Relaxed structures: Na2O

One point defect at a time was put into Na2O: O vacancy; Na vacancy; Cu interstitial. The perfect cell has 48 atoms. Its lattice was held, and the atoms relaxed.

Na2O (Fm-3m), relaxed in r2SCAN+rVV10:
{"group": "Fm-3m", "cell": {"a": 5.478}, "sites": [["Na", "8c", 0.25, 0.25, 0.25], ["O", "4a", 0, 0, 0]]}

A neutral O vacancy in Na2O (Fm-3m), 48-atom cell, relaxed in r2SCAN:
{"group": "Im-3m", "cell": {"a": 10.996}, "sites": [["Na", "16f", 0.132, 0.132, 0.132], ["Na", "48k", 0.1236, 0.3757, 0.3757], ["O", "6b", 0, 0, 0.5], ["O", "24h", 0, 0.2517, 0.2517]]}

A neutral O vacancy in Na2O (Fm-3m), 48-atom cell, relaxed in PBE:
{"group": "Im-3m", "cell": {"a": 11.182}, "sites": [["Na", "16f", 0.1319, 0.1319, 0.1319], ["Na", "48k", 0.1235, 0.3757, 0.3757], ["O", "6b", 0, 0, 0.5], ["O", "24h", 0, 0.2514, 0.2514]]}

A neutral O vacancy in Na2O (Fm-3m), 48-atom cell, relaxed in r2SCAN+rVV10:
{"group": "Im-3m", "cell": {"a": 10.956}, "sites": [["Na", "16f", 0.1319, 0.1319, 0.1319], ["Na", "48k", 0.1236, 0.3757, 0.3757], ["O", "6b", 0, 0, 0.5], ["O", "24h", 0, 0.2517, 0.2517]]}

A neutral Na vacancy in Na2O (Fm-3m), 48-atom cell, spin-polarized, relaxed in r2SCAN:
{"group": "I-43m", "cell": {"a": 10.996}, "sites": [["Na", "6b", 0, 0, 0.5], ["Na", "8c", 0.2445, 0.2445, 0.7555], ["Na", "12d", 0, 0.25, 0.5], ["Na", "12e", 0, 0, 0.2309], ["Na", "24g", 0.004, 0.2518, 0.2518], ["O", "8c", 0.1341, 0.1341, 0.1341], ["O", "24g", 0.1234, 0.1234, 0.6273]]}

A neutral Na vacancy in Na2O (Fm-3m), 48-atom cell, spin-polarized, relaxed in PBE:
{"group": "I-43m", "cell": {"a": 11.182}, "sites": [["Na", "6b", 0, 0, 0.5], ["Na", "8c", 0.2444, 0.2444, 0.2444], ["Na", "12d", 0, 0.25, 0.5], ["Na", "12e", 0, 0, 0.2293], ["Na", "24g", 0.0047, 0.2516, 0.7484], ["O", "8c", 0.1343, 0.1343, 0.8657], ["O", "24g", 0.1235, 0.1235, 0.3727]]}

A neutral Na vacancy in Na2O (Fm-3m), 48-atom cell, spin-polarized, relaxed in r2SCAN+rVV10:
{"group": "I-43m", "cell": {"a": 10.956}, "sites": [["Na", "6b", 0, 0, 0.5], ["Na", "8c", 0.2445, 0.2445, 0.2445], ["Na", "12d", 0, 0.25, 0.5], ["Na", "12e", 0, 0, 0.2309], ["Na", "24g", 0.0039, 0.2518, 0.7482], ["O", "8c", 0.1341, 0.1341, 0.8659], ["O", "24g", 0.1234, 0.1234, 0.3727]]}

A neutral Cu interstitial in Na2O (Fm-3m), 48-atom cell, relaxed in r2SCAN:
{"group": "Fmm2", "cell": {"a": 10.996, "b": 15.55, "c": 15.55}, "sites": [["Cu", "4a", 0, 0, 0.608], ["Na", "8d", 0.1117, 0, 0.11], ["Na", "8d", 0.1256, 0, 0.369], ["Na", "8d", 0.1258, 0, 0.8711], ["Na", "8d", 0.1989, 0, 0.676], ["Na", "16e", 0.1203, 0.1267, 0.246], ["Na", "16e", 0.1238, 0.1284, 0.9927], ["Na", "16e", 0.1241, 0.2497, 0.6194], ["Na", "16e", 0.1246, 0.1373, 0.7471], ["Na", "16e", 0.1248, 0.2441, 0.3745], ["Na", "16e", 0.1295, 0.1194, 0.5031], ["O", "4a", 0, 0, 0.2421], ["O", "4a", 0, 0, 0.4909], ["O", "4a", 0, 0, 0.7297], ["O", "4a", 0, 0, 0.9886], ["O", "8c", 0, 0.246, 0.4967], ["O", "8c", 0, 0.2477, 0.2478], ["O", "16e", 0.2399, 0.1266, 0.1232], ["O", "16e", 0.2476, 0.1234, 0.8689]]}

A neutral Cu interstitial in Na2O (Fm-3m), 48-atom cell, relaxed in PBE:
{"group": "Fmm2", "cell": {"a": 11.182, "b": 15.813, "c": 15.813}, "sites": [["Cu", "4a", 0, 0, 0.3625], ["Na", "8d", 0.1113, 0, 0.8644], ["Na", "8d", 0.1257, 0, 0.124], ["Na", "8d", 0.1266, 0, 0.6266], ["Na", "8d", 0.1982, 0, 0.4299], ["Na", "16e", 0.1205, 0.1263, 0.0006], ["Na", "16e", 0.1238, 0.1288, 0.7474], ["Na", "16e", 0.1242, 0.2498, 0.8743], ["Na", "16e", 0.1246, 0.2428, 0.1301], ["Na", "16e", 0.1249, 0.1382, 0.503], ["Na", "16e", 0.1295, 0.1189, 0.2592], ["O", "4a", 0, 0, 0.2462], ["O", "4a", 0, 0, 0.4829], ["O", "4a", 0, 0, 0.7434], ["O", "4a", 0, 0, 0.9972], ["O", "8c", 0, 0.2459, 0.252], ["O", "8c", 0, 0.2473, 0.0032], ["O", "16e", 0.2395, 0.1266, 0.8782], ["O", "16e", 0.2476, 0.1234, 0.6244]]}

A neutral Cu interstitial in Na2O (Fm-3m), 48-atom cell, relaxed in r2SCAN+rVV10:
{"group": "Fmm2", "cell": {"a": 10.956, "b": 15.494, "c": 15.494}, "sites": [["Cu", "4a", 0, 0, 0.3635], ["Na", "8d", 0.1119, 0, 0.865], ["Na", "8d", 0.1255, 0, 0.626], ["Na", "8d", 0.1255, 0, 0.1242], ["Na", "8d", 0.1995, 0, 0.4321], ["Na", "16e", 0.1203, 0.1267, 0.0011], ["Na", "16e", 0.1238, 0.1284, 0.7479], ["Na", "16e", 0.1242, 0.2496, 0.3745], ["Na", "16e", 0.1245, 0.1372, 0.502], ["Na", "16e", 0.1248, 0.2443, 0.1295], ["Na", "16e", 0.1295, 0.1194, 0.2581], ["O", "4a", 0, 0, 0.2461], ["O", "4a", 0, 0, 0.4855], ["O", "4a", 0, 0, 0.7436], ["O", "4a", 0, 0, 0.9971], ["O", "8c", 0, 0.246, 0.2517], ["O", "8c", 0, 0.2477, 0.0028], ["O", "16e", 0.2401, 0.1266, 0.8783], ["O", "16e", 0.2476, 0.1234, 0.6239]]}
